Relaxed structures: CaZn2Ge2

Films of CaZn2Ge2 with (100) faces were cut to different thicknesses. Each has the bulk's composition, and bare surfaces. Indices refer to the conventional cell of the ordered crystal (P4/nmm). The in-plane lattice was held at the bulk's, and all atoms relaxed.

The (100) surface of CaZn2Ge2 (P4/nmm), 4.2 Å film, relaxed in PBEsol (GPAW):
10
Lattice="4.2238 0 0 0 10.5442 0 0 0 15.1125" pbc="T T F"
Ge 0 10.405 6.306
Zn 2.112 1.24 6.398
Ge 2.112 3.742 6.506
Zn 0 5.103 6.736
Ca 2.112 8.187 6.765
Ca 0 2.357 8.347
Zn 2.112 5.441 8.376
Ge 0 6.802 8.607
Zn 0 9.305 8.714
Ge 2.112 0.139 8.806

The (100) surface of CaZn2Ge2 (P4/nmm), 6.3 Å film, relaxed in PBEsol (GPAW):
15
Lattice="4.2238 0 0 0 10.5442 0 0 0 17.2251" pbc="T T F"
Zn 2.112 1.389 6.347
Ge 2.112 3.872 6.309
Ge 0 10.475 6.284
Zn 0 5.047 6.731
Ca 2.112 8.134 6.66
Ge 2.112 0.157 8.613
Ca 0 2.454 8.613
Zn 2.112 5.122 8.613
Ge 0 6.805 8.613
Zn 0 9.32 8.613
Zn 0 5.047 10.494
Ca 2.112 8.134 10.565
Zn 2.112 1.389 10.878
Ge 2.112 3.872 10.916
Ge 0 10.475 10.941

The (100) surface of CaZn2Ge2 (P4/nmm), 8.5 Å film, relaxed in PBEsol (GPAW):
20
Lattice="4.2238 0 0 0 10.5442 0 0 0 19.3376" pbc="T T F"
Zn 2.112 1.51 6.37
Ge 2.112 3.953 6.357
Ge 0 10.514 6.448
Zn 0 5.138 6.604
Ca 2.112 7.968 6.725
Ge 2.112 0.051 8.467
Ca 0 2.609 8.575
Zn 2.112 5.205 8.636
Ge 0 6.734 8.557
Zn 0 9.167 8.692
Zn 2.112 1.377 10.645
Zn 0 5.339 10.701
Ge 2.112 3.81 10.78
Ca 2.112 7.935 10.762
Ge 0 10.493 10.871
Ca 0 2.576 12.613
Zn 2.112 5.407 12.733
Ge 2.112 0.031 12.889
Ge 0 6.591 12.98
Zn 0 9.034 12.967
